Computed properties of Pb5ZnSe2Te4 (P3m1)

This crystal was derived from Cd5ZnSe2Te4 (P3m1; itself made from CdTe by substitution) by replacing Cd by Pb.

Structure relaxed by r2SCAN in our DFT code. Relaxed separately: the hybrid HSE06 (our DFT code), PBEsol (our DFT code) and r2SCAN+SOC (our DFT code).

Computing times, on virtual CPUs of a shared AMD EPYC server
Method | k-points | One run
r2SCAN (our DFT code) | 7×7×1 | 87 s on 1 CPU
PBEsol (our DFT code) | 7×7×1 | 41 s on 1 CPU
r2SCAN+SOC (our DFT code) | 7×7×1 | 83 s on 4 CPUs
SCAN+rVV10 (VASP) | 7×7×1 | not given
HSE06 (our DFT code) | 4×4×1 | 1.7 min on 2 CPUs
r2SCAN0 (VASP) | 4×4×1 | not given
HSE06 (VASP) | 4×4×1 | not given
One run is the wall time to compute the 12-atom cell from scratch, at fixed geometry with those k-points, plus any analysis of its bands, orbitals and charges, which differs between methods. Semilocal runs correct the energies, forces and stresses of HSE06 (our DFT code), r2SCAN0 (VASP) and HSE06 (VASP) for a coarse k-mesh, and a single run's time leaves them out.

The cell's proportions changed by 33% as it relaxed. A machine-learned potential finds that this structure, once disturbed, distorts and gains at least 109 meV per atom. The HSE06 k-mesh is coarse, which can put its gap about 0.1 eV off.

The crystal is trigonal (P3m1). Its primitive cell in extended XYZ format, in Å:
12
Lattice="4.3525 0 0 -2.1762 3.7693 0 0 0 29.3922" pbc="T T T"
Zn 2.176 1.256 9.895
Se 0 0 4.025
Se 0 0 17.867
Pb 0 0 0.548
Pb 0 2.513 5.428
Pb 0 0 14.381
Pb 0 2.513 19.264
Pb 2.176 1.256 24.582
Te 0 2.513 9.157
Te 2.176 1.256 12.706
Te 0 2.513 22.898
Te 2.176 1.256 28.253

Zn has 4 Te at 2.62 to 2.81 Å.

Property | r2SCAN | HSE06 | PBEsol | r2SCAN+SOC
Band gap (eV) | 0.72 | 0.99 | 0.36 | 0.35
Formation energy (eV/atom) | −0.395 | −0.375 | −0.223 | −0.338
Volume per atom (Å³) | 40.18 | 40.58 | 38.42 | 40.29
Harmonic-mean electron mass (m_e) | 0.504 | 0.507 | 0.430 | 0.476
Harmonic-mean hole mass (m_e) | 0.70 | 0.67 | 0.57 | 0.51
Highest TO phonon at Γ (cm⁻¹) | 185 | n/a | 183 | n/a

In r2SCAN the gap is indirect; the valence edge is mainly Te p and Se p. r2SCAN0 typically makes a semiconductor's gap 0.7 eV too wide. The hybrid r2SCAN0 in the program VASP disagrees on the band gap, giving 1.77 eV.

At 0 K, r2SCAN finds a vibration that is very soft or unstable.